Pt3CuAl2 (P3m1)

Pt3CuAl2 was derived from Ag3CuAl2 (P3m1; itself made from Ag by substitution) by replacing Ag by Pt.

Method
Our DFT code relaxed the cell in PBEsol, with our DFT code's soft PAW datasets, plane waves to 420 eV, Gaussian smearing of 0.1 eV. A copy was also relaxed with the hybrid HSE06 (our DFT code) and the machine-learned potential PET-OMat-S.

Computing times, on virtual CPUs of a shared AMD EPYC server
Method | k-points | One run
PBEsol (our DFT code) | 16×16×3 | 45 s on 1 CPU
r2SCAN (our DFT code) | 16×16×3 | 28 s on 1 CPU
OFR2 (VASP) | 16×16×3 | not given
HSE06 (our DFT code) | 13×13×3 | 34 s on 6 CPUs
PET-OMat-S | n/a | under 1 s on 1 CPU
One run is the wall time to compute the 6-atom cell from scratch, at fixed geometry with those k-points, plus any analysis of its bands, orbitals and charges, which differs between methods.

HSE06 tends to make a metal's bands too wide and its moments too large, so a GGA is often nearer to measurement. The density of states is a broadened average over interpolated bands, and can be 20% or more from the value at the Fermi level itself.

Properties
Formation energy (eV/atom): PBEsol gives −0.310, HSE06 gives −0.414, PET-OMat-S gives −0.329
Volume per atom (Å³): PBEsol gives 14.49, HSE06 gives 14.71, PET-OMat-S gives 14.96
Bulk modulus (GPa): PBEsol gives 181, HSE06 gives 168, PET-OMat-S gives 156
Density of states at E_F (states/eV per atom): PBEsol gives 0.48, HSE06 gives 0.35
Shear modulus (GPa): PBEsol gives 52, HSE06 gives 48, PET-OMat-S gives 23
Debye temperature from elasticity (K): PBEsol gives 272, HSE06 gives 262, PET-OMat-S gives 183
Highest phonon at Γ (cm⁻¹): PBEsol gives 393, HSE06 gives 399, PET-OMat-S gives 386

It has no band gap in PBEsol. It has none in HSE06 either. The force field EAM disagrees on the highest TO phonon at Γ, giving 271 cm⁻¹.

Stability
At 0 K, PBEsol finds no imaginary vibration at the zone centre.

Structure
Trigonal, P3m1 (No. 156), with a = 2.817 Å, c = 12.651 Å
Al 1a (0, 0, 0.4137), 1b (1/3, 2/3, 0.5916)
Cu 1b (1/3, 2/3, 0.9130)
Pt 1a (0, 0, 0.0742), 1b (1/3, 2/3, 0.2618), 1a (0, 0, 0.7456)